Relaxed structures: Bi6Sb6O6AsS11

A second As atom was put on S sites at different distances from the first, in As-doped BiSbOS2. All runs used one cell of 30 atoms, in which the atoms and the lattice relaxed.

Bi6Sb6O6AsS11 (Cmm2), spin-polarized, relaxed in r2SCAN+D3(BJ):
{"group": "Cmm2", "cell": {"a": 5.494, "b": 16.472, "c": 13.781}, "sites": [["As", "2a", 0, 0, 0.4052], ["Bi", "2a", 0, 0, 0.0915], ["Bi", "2b", 0, 0.5, 0.9057], ["Bi", "4e", 0, 0.1658, 0.9068], ["Bi", "4e", 0, 0.3334, 0.0911], ["O", "4c", 0.25, 0.25, 0.999], ["O", "8f", 0.2493, 0.4164, 0.9989], ["S", "2a", 0, 0, 0.8095], ["S", "2b", 0, 0.5, 0.1895], ["S", "2b", 0, 0.5, 0.6186], ["S", "4e", 0, 0.1658, 0.1904], ["S", "4e", 0, 0.166, 0.6167], ["S", "4e", 0, 0.3332, 0.8074], ["S", "4e", 0, 0.3376, 0.3847], ["Sb", "2a", 0, 0, 0.6319], ["Sb", "2b", 0, 0.5, 0.3639], ["Sb", "4e", 0, 0.1653, 0.3639], ["Sb", "4e", 0, 0.3335, 0.6343]]}

Bi6Sb6O6AsS11 (Cmm2), spin-polarized, relaxed in rVV10:
{"group": "Cmm2", "cell": {"a": 5.602, "b": 16.797, "c": 14.011}, "sites": [["As", "2a", 0, 0, 0.4078], ["Bi", "2a", 0, 0, 0.0914], ["Bi", "2b", 0, 0.5, 0.9055], ["Bi", "4e", 0, 0.166, 0.9064], ["Bi", "4e", 0, 0.3334, 0.0911], ["O", "4c", 0.25, 0.25, 0.9988], ["O", "8f", 0.2492, 0.4164, 0.9988], ["S", "2a", 0, 0, 0.8097], ["S", "2b", 0, 0.5, 0.1897], ["S", "2b", 0, 0.5, 0.6165], ["S", "4e", 0, 0.1658, 0.1907], ["S", "4e", 0, 0.1662, 0.6133], ["S", "4e", 0, 0.3332, 0.8067], ["S", "4e", 0, 0.3375, 0.3888], ["Sb", "2a", 0, 0, 0.6323], ["Sb", "2b", 0, 0.5, 0.3644], ["Sb", "4e", 0, 0.1661, 0.3648], ["Sb", "4e", 0, 0.3333, 0.633]]}

Bi6Sb6O6AsS11 (Cmm2), spin-polarized, relaxed in r2SCAN+D4:
{"group": "Cmm2", "cell": {"a": 5.501, "b": 16.491, "c": 13.826}, "sites": [["As", "2a", 0, 0, 0.4053], ["Bi", "2a", 0, 0, 0.0912], ["Bi", "2b", 0, 0.5, 0.9061], ["Bi", "4e", 0, 0.1659, 0.9072], ["Bi", "4e", 0, 0.3334, 0.0907], ["O", "4c", 0.25, 0.25, 0.9989], ["O", "8f", 0.2492, 0.4164, 0.9989], ["S", "2a", 0, 0, 0.8095], ["S", "2b", 0, 0.5, 0.1894], ["S", "2b", 0, 0.5, 0.619], ["S", "4e", 0, 0.1657, 0.1901], ["S", "4e", 0, 0.1661, 0.6169], ["S", "4e", 0, 0.3332, 0.8076], ["S", "4e", 0, 0.3378, 0.3844], ["Sb", "2a", 0, 0, 0.6326], ["Sb", "2b", 0, 0.5, 0.3634], ["Sb", "4e", 0, 0.1652, 0.3633], ["Sb", "4e", 0, 0.3335, 0.6349]]}

Bi3Sb3O3AsS5 (Cm), close pair, relaxed in r2SCAN+D3(BJ):
{"group": "Cm", "cell": {"a": 16.594, "b": 5.481, "c": 13.905, "beta": 90.69}, "sites": [["As", "2a", 0.1635, 0, 0.5949], ["As", "2a", 0.333, 0.5, 0.5988], ["Bi", "2a", 0.0006, 0, 0.0938], ["Bi", "2a", 0.1655, 0, 0.9116], ["Bi", "2a", 0.1685, 0.5, 0.0948], ["Bi", "2a", 0.3319, 0.5, 0.9112], ["Bi", "2a", 0.3337, 0, 0.0946], ["Bi", "2a", 0.4991, 0, 0.9123], ["O", "4b", 0.0824, 0.2503, 0.0018], ["O", "4b", 0.2493, 0.25, 0.0019], ["O", "4b", 0.4162, 0.2496, 0.0018], ["S", "2a", 0.0011, 0.5, 0.1907], ["S", "2a", 0.0051, 0.5, 0.6167], ["S", "2a", 0.013, 0, 0.3804], ["S", "2a", 0.164, 0.5, 0.8118], ["S", "2a", 0.1673, 0, 0.1892], ["S", "2a", 0.18, 0.5, 0.3798], ["S", "2a", 0.33, 0, 0.813], ["S", "2a", 0.3339, 0.5, 0.1903], ["S", "2a", 0.3458, 0, 0.3787], ["S", "2a", 0.497, 0.5, 0.8115], ["Sb", "2a", 0.1577, 0.5, 0.6397], ["Sb", "2a", 0.1653, 0, 0.3643], ["Sb", "2a", 0.3233, 0, 0.6412], ["Sb", "2a", 0.3321, 0.5, 0.3663], ["Sb", "2a", 0.495, 0.5, 0.6407], ["Sb", "2a", 0.4978, 0, 0.3625]]}

Bi3Sb3O3AsS5 (Cm), close pair, relaxed in rVV10:
{"group": "Cm", "cell": {"a": 16.93, "b": 5.587, "c": 14.159, "beta": 90.59}, "sites": [["As", "2a", 0.166, 0, 0.5927], ["As", "2a", 0.3352, 0.5, 0.5972], ["Bi", "2a", 0.1651, 0, 0.9117], ["Bi", "2a", 0.1678, 0.5, 0.0946], ["Bi", "2a", 0.3316, 0.5, 0.9112], ["Bi", "2a", 0.3332, 0, 0.0946], ["Bi", "2a", 0.4987, 0, 0.9122], ["Bi", "2a", 0.4999, 0.5, 0.0938], ["O", "4b", 0.082, 0.2504, 0.0019], ["O", "4b", 0.2488, 0.25, 0.0019], ["O", "4b", 0.4158, 0.2497, 0.0019], ["S", "2a", 0.0005, 0.5, 0.191], ["S", "2a", 0.0065, 0.5, 0.6129], ["S", "2a", 0.0134, 0, 0.3838], ["S", "2a", 0.1637, 0.5, 0.8116], ["S", "2a", 0.1665, 0, 0.1888], ["S", "2a", 0.1799, 0.5, 0.3819], ["S", "2a", 0.3301, 0, 0.8138], ["S", "2a", 0.3333, 0.5, 0.19], ["S", "2a", 0.3461, 0, 0.3804], ["S", "2a", 0.4969, 0.5, 0.8118], ["Sb", "2a", 0.158, 0.5, 0.6393], ["Sb", "2a", 0.1647, 0, 0.3635], ["Sb", "2a", 0.3249, 0, 0.6419], ["Sb", "2a", 0.3315, 0.5, 0.3661], ["Sb", "2a", 0.4961, 0.5, 0.6406], ["Sb", "2a", 0.4972, 0, 0.3631]]}

Bi3Sb3O3AsS5 (Cm), close pair, relaxed in r2SCAN+D4:
{"group": "Cm", "cell": {"a": 16.62, "b": 5.487, "c": 13.949, "beta": 90.72}, "sites": [["As", "2a", 0.1635, 0, 0.5951], ["As", "2a", 0.3332, 0.5, 0.599], ["Bi", "2a", 0.0007, 0, 0.0933], ["Bi", "2a", 0.1655, 0, 0.912], ["Bi", "2a", 0.1686, 0.5, 0.0945], ["Bi", "2a", 0.3318, 0.5, 0.9116], ["Bi", "2a", 0.3337, 0, 0.0943], ["Bi", "2a", 0.499, 0, 0.9127], ["O", "4b", 0.0824, 0.2503, 0.0019], ["O", "4b", 0.2492, 0.2501, 0.002], ["O", "4b", 0.4162, 0.2496, 0.0018], ["S", "2a", 0.0011, 0.5, 0.1904], ["S", "2a", 0.0055, 0.5, 0.6173], ["S", "2a", 0.0133, 0, 0.38], ["S", "2a", 0.164, 0.5, 0.8121], ["S", "2a", 0.1673, 0, 0.1891], ["S", "2a", 0.1802, 0.5, 0.3794], ["S", "2a", 0.3298, 0, 0.8132], ["S", "2a", 0.334, 0.5, 0.1901], ["S", "2a", 0.3461, 0, 0.3782], ["S", "2a", 0.4969, 0.5, 0.8119], ["Sb", "2a", 0.1575, 0.5, 0.6403], ["Sb", "2a", 0.1652, 0, 0.3636], ["Sb", "2a", 0.323, 0, 0.6418], ["Sb", "2a", 0.332, 0.5, 0.3657], ["Sb", "2a", 0.495, 0.5, 0.6415], ["Sb", "2a", 0.4976, 0, 0.3617]]}

Bi3Sb3O3AsS5 (Cmm2), middle pair, relaxed in r2SCAN+D3(BJ):
{"group": "Cmm2", "cell": {"a": 5.525, "b": 16.572, "c": 13.579}, "sites": [["As", "2a", 0, 0, 0.4057], ["As", "2a", 0, 0, 0.8051], ["Bi", "2a", 0, 0, 0.0898], ["Bi", "2b", 0, 0.5, 0.899], ["Bi", "4e", 0, 0.1656, 0.9055], ["Bi", "4e", 0, 0.3331, 0.0911], ["O", "4c", 0.25, 0.25, 0.0013], ["O", "8f", 0.2496, 0.4162, 0.9991], ["S", "2b", 0, 0.5, 0.1942], ["S", "2b", 0, 0.5, 0.6166], ["S", "4e", 0, 0.1647, 0.1951], ["S", "4e", 0, 0.1675, 0.6133], ["S", "4e", 0, 0.3325, 0.8071], ["S", "4e", 0, 0.3366, 0.3872], ["Sb", "2a", 0, 0, 0.618], ["Sb", "2b", 0, 0.5, 0.37], ["Sb", "4e", 0, 0.1696, 0.3706], ["Sb", "4e", 0, 0.3331, 0.6313]]}

Bi3Sb3O3AsS5 (Cmm2), middle pair, relaxed in rVV10:
{"group": "Cmm2", "cell": {"a": 5.633, "b": 16.919, "c": 13.854}, "sites": [["As", "2a", 0, 0, 0.4097], ["As", "2a", 0, 0, 0.8064], ["Bi", "2a", 0, 0, 0.0896], ["Bi", "2b", 0, 0.5, 0.9], ["Bi", "4e", 0, 0.1668, 0.9058], ["Bi", "4e", 0, 0.3336, 0.0914], ["O", "4c", 0.25, 0.25, 0.0015], ["O", "8f", 0.2497, 0.4161, 0.9991], ["S", "2b", 0, 0.5, 0.1923], ["S", "2b", 0, 0.5, 0.6131], ["S", "4e", 0, 0.1644, 0.1954], ["S", "4e", 0, 0.1691, 0.6106], ["S", "4e", 0, 0.3324, 0.8069], ["S", "4e", 0, 0.3367, 0.3895], ["Sb", "2a", 0, 0, 0.6191], ["Sb", "2b", 0, 0.5, 0.368], ["Sb", "4e", 0, 0.1705, 0.371], ["Sb", "4e", 0, 0.3326, 0.6308]]}

Bi3Sb3O3AsS5 (Cmm2), middle pair, relaxed in r2SCAN+D4:
{"group": "Cmm2", "cell": {"a": 5.531, "b": 16.59, "c": 13.617}, "sites": [["As", "2a", 0, 0, 0.406], ["As", "2a", 0, 0, 0.8051], ["Bi", "2a", 0, 0, 0.0895], ["Bi", "2b", 0, 0.5, 0.8991], ["Bi", "4e", 0, 0.1655, 0.9058], ["Bi", "4e", 0, 0.3331, 0.0908], ["O", "4c", 0.25, 0.25, 0.0013], ["O", "8f", 0.2497, 0.4161, 0.9991], ["S", "2b", 0, 0.5, 0.1942], ["S", "2b", 0, 0.5, 0.6168], ["S", "4e", 0, 0.1647, 0.1951], ["S", "4e", 0, 0.1675, 0.6132], ["S", "4e", 0, 0.3325, 0.8071], ["S", "4e", 0, 0.3367, 0.3872], ["Sb", "2a", 0, 0, 0.6183], ["Sb", "2b", 0, 0.5, 0.3697], ["Sb", "4e", 0, 0.1697, 0.3702], ["Sb", "4e", 0, 0.333, 0.6318]]}

Bi3Sb3O3AsS5 (Cm), far pair, relaxed in r2SCAN+D3(BJ):
{"group": "Cm", "cell": {"a": 16.599, "b": 5.484, "c": 13.963, "beta": 90.46}, "sites": [["As", "2a", 0.168, 0, 0.5913], ["As", "2a", 0.333, 0.5, 0.1868], ["Bi", "2a", 0.1642, 0, 0.9096], ["Bi", "2a", 0.1671, 0.5, 0.0914], ["Bi", "2a", 0.3314, 0.5, 0.91], ["Bi", "2a", 0.3316, 0, 0.0951], ["Bi", "2a", 0.4982, 0.5, 0.091], ["Bi", "2a", 0.4985, 0, 0.91], ["O", "4b", 0.0814, 0.2506, 0.9984], ["O", "4b", 0.2476, 0.2501, 0.999], ["O", "4b", 0.4158, 0.2495, 0.9991], ["S", "2a", 0.005, 0.5, 0.6159], ["S", "2a", 0.0154, 0, 0.3877], ["S", "2a", 0.1639, 0.5, 0.8086], ["S", "2a", 0.1656, 0, 0.1908], ["S", "2a", 0.1804, 0.5, 0.3879], ["S", "2a", 0.3284, 0, 0.8099], ["S", "2a", 0.3396, 0.5, 0.619], ["S", "2a", 0.3472, 0, 0.3905], ["S", "2a", 0.4974, 0.5, 0.8086], ["S", "2a", 0.4996, 0, 0.192], ["Sb", "2a", 0.1564, 0.5, 0.6378], ["Sb", "2a", 0.1669, 0, 0.3652], ["Sb", "2a", 0.3267, 0, 0.6393], ["Sb", "2a", 0.3336, 0.5, 0.3674], ["Sb", "2a", 0.4936, 0.5, 0.6384], ["Sb", "2a", 0.4988, 0, 0.363]]}

Bi3Sb3O3AsS5 (Cm), far pair, relaxed in rVV10:
{"group": "Cm", "cell": {"a": 16.967, "b": 5.598, "c": 14.177, "beta": 90.04}, "sites": [["As", "2a", 0.1725, 0, 0.5899], ["As", "2a", 0.3305, 0.5, 0.1895], ["Bi", "2a", 0.1641, 0.5, 0.0896], ["Bi", "2a", 0.1642, 0, 0.9079], ["Bi", "2a", 0.3299, 0, 0.0935], ["Bi", "2a", 0.3308, 0.5, 0.9084], ["Bi", "2a", 0.4972, 0.5, 0.09], ["Bi", "2a", 0.4973, 0, 0.9085], ["O", "4b", 0.0802, 0.2508, 0.998], ["O", "4b", 0.2466, 0.2508, 0.9983], ["O", "4b", 0.4146, 0.25, 0.9986], ["S", "2a", 0.0094, 0.5, 0.613], ["S", "2a", 0.017, 0, 0.3915], ["S", "2a", 0.1632, 0, 0.1895], ["S", "2a", 0.1637, 0.5, 0.8092], ["S", "2a", 0.1818, 0.5, 0.3927], ["S", "2a", 0.3277, 0, 0.8095], ["S", "2a", 0.3427, 0.5, 0.6186], ["S", "2a", 0.3486, 0, 0.3956], ["S", "2a", 0.4975, 0, 0.1924], ["S", "2a", 0.4984, 0.5, 0.8086], ["Sb", "2a", 0.1585, 0.5, 0.6372], ["Sb", "2a", 0.1662, 0, 0.3641], ["Sb", "2a", 0.3299, 0, 0.6371], ["Sb", "2a", 0.3334, 0.5, 0.3722], ["Sb", "2a", 0.4947, 0.5, 0.6371], ["Sb", "2a", 0.4981, 0, 0.3646]]}

Bi3Sb3O3AsS5 (Cm), far pair, relaxed in r2SCAN+D4:
{"group": "Cm", "cell": {"a": 16.628, "b": 5.491, "c": 14.008, "beta": 90.44}, "sites": [["As", "2a", 0.1681, 0, 0.5914], ["As", "2a", 0.3328, 0.5, 0.1867], ["Bi", "2a", 0.1642, 0, 0.91], ["Bi", "2a", 0.167, 0.5, 0.091], ["Bi", "2a", 0.3314, 0.5, 0.9105], ["Bi", "2a", 0.3316, 0, 0.0949], ["Bi", "2a", 0.498, 0.5, 0.0906], ["Bi", "2a", 0.4986, 0, 0.9105], ["O", "4b", 0.0813, 0.2506, 0.9984], ["O", "4b", 0.2475, 0.2502, 0.999], ["O", "4b", 0.4158, 0.2496, 0.999], ["S", "2a", 0.0051, 0.5, 0.6165], ["S", "2a", 0.016, 0, 0.3872], ["S", "2a", 0.1639, 0.5, 0.8088], ["S", "2a", 0.1656, 0, 0.1906], ["S", "2a", 0.1809, 0.5, 0.3877], ["S", "2a", 0.3282, 0, 0.8101], ["S", "2a", 0.34, 0.5, 0.6193], ["S", "2a", 0.3477, 0, 0.3901], ["S", "2a", 0.4975, 0.5, 0.8087], ["S", "2a", 0.4994, 0, 0.1916], ["Sb", "2a", 0.156, 0.5, 0.6385], ["Sb", "2a", 0.1668, 0, 0.3644], ["Sb", "2a", 0.3264, 0, 0.64], ["Sb", "2a", 0.3335, 0.5, 0.3669], ["Sb", "2a", 0.4935, 0.5, 0.639], ["Sb", "2a", 0.4986, 0, 0.3622]]}
